Crystal record: Ta2TiNb3 (R-3m)

This crystal was built from TaV2 (Fd-3m) by replacing 75% of the V by Nb in an ordered pattern, then replacing V by Ti.

We optimised the atoms and lattice with plane-wave r2SCAN in our DFT code, keeping the symmetry. We then ran RPA@r2SCAN (VASP) on the result. For comparison we relaxed it with the hybrid HSE06 (our DFT code) and PBEsol (our DFT code).

Computing times, on virtual CPUs of a shared AMD EPYC server
Method | k-points | One run
r2SCAN (our DFT code) | 8×8×8 | 47 s on 1 CPU
PBEsol (our DFT code) | 8×8×8 | 35 s on 1 CPU
LAK (VASP) | 8×8×8 | not given
mBEEF (VASP) | 8×8×8 | not given
HSE06 (our DFT code) | 7×7×7 | 49 s on 4 CPUs
RPA@r2SCAN (VASP) | n/a | not given
PBEsol+DMFT (w2dynamics) | 10×10×10 | not given
One run is the wall time to compute the 6-atom cell from scratch, at fixed geometry with those k-points, plus any analysis of its bands, orbitals and charges, which differs between methods. The RPA's time for a cell covers about twenty starts of its program, on the primitive cell and several k-meshes, which count as one run. DMFT's k-points and times are for primitive cells, which can have fewer atoms, and one run covers its bands and all the iterations of its loop.

The RPA's numerical error is about 5 meV per atom in a crystal with a clear gap and 15 in one without, or at times three times that, so it doesn't resolve smaller differences. HSE06 tends to make a metal's bands too wide and its moments too large, so a GGA is often nearer to measurement. The density of states is a broadened average over interpolated bands, and can be 20% or more from the value at the Fermi level itself.

The crystal is trigonal, R-3m (No. 166, hexagonal axes), with a = 5.288 Å, c = 13.456 Å. Its sites are Ti 3b (0, 0, 1/2); Nb 9e (0, 1/2, 0); Ta 6c (0, 0, 0.1263).

At 0 K, r2SCAN finds no imaginary vibration at the zone centre. In r2SCAN it is unstable against its elements.

Property | r2SCAN | HSE06 | PBEsol | RPA@r2SCAN
Formation energy (eV/atom) | 0.115 | 0.091 | 0.119 | 0.154
Volume per atom (Å³) | 18.11 | 17.98 | 17.67 | n/a
Bulk modulus (GPa) | n/a | 184 | 182 | n/a
Density of states at E_F (states/eV per atom) | 1.05 | 0.77 | 1.08 | n/a
Shear modulus (GPa) | n/a | 62 | 55 | n/a
Debye temperature from elasticity (K) | n/a | 309 | 291 | n/a
Highest phonon at Γ (cm⁻¹) | 361 | 358 | 369 | n/a

It has no band gap in r2SCAN, and the states at the Fermi level are mainly Nb d, Ta d and Ti d. It has none in HSE06 either. Dynamical mean-field theory (PBEsol+DMFT in w2dynamics; U = 3 eV and J = 0.48 eV on Nb d; U = 3.7 eV and J = 0.57 eV on Ti d) describes the paramagnet at 600 K. Such results depend on U and J. The paramagnet is a Fermi liquid. It has a mass enhancement of 1.1 and no large unscreened d moment.